Computed properties of TaNb2Se6 (C2/m)

The starting structure is that of NbSe2 (P-3m1), with 1/3 of the Nb replaced by Ta in one ordered arrangement.

Method
We optimised the atoms and lattice with plane-wave PBE+D3(BJ) in VASP, keeping the symmetry.

Computing times, on virtual CPUs of a shared server
Method | k-points | One run
PBE+D3(BJ) (VASP) | 9×5×9 | 2.7 min on 4 CPUs
One run is the wall time to compute the 9-atom cell from scratch, at fixed geometry with those k-points, plus any analysis of its bands, orbitals and charges, which differs between methods.

The density of states is a broadened average over interpolated bands, and can be 20% or more from the value at the Fermi level itself.

Structure
The crystal is monoclinic (C2/m). Its primitive cell in JSON:
{"lattice_angstrom": [[0.645, -3.3685, 0.0], [0.036, 0.0069, -6.1155], [8.4658, 3.367, -0.0001]], "species": ["Se", "Se", "Se", "Se", "Se", "Se", "Nb", "Nb", "Ta"], "fractional": [[0.1114, 0.2672, 0.2227], [0.5569, 0.7309, 0.1139], [0.4431, 0.2691, 0.8861], [0.8886, 0.7328, 0.7773], [0.7778, 0.285, 0.5556], [0.2222, 0.715, 0.4444], [0.6736, 0.9995, 0.3473], [0.3264, 0.0005, 0.6527], [0.0, 0.0, 0.0]]}

Properties
Property | PBE+D3(BJ)
Formation energy (eV/atom) | −0.826
Volume per atom (Å³) | 20.85
Density of states at E_F (states/eV per atom) | 0.44

It has no band gap in PBE+D3(BJ), and the states at the Fermi level are mainly Nb d and Se p.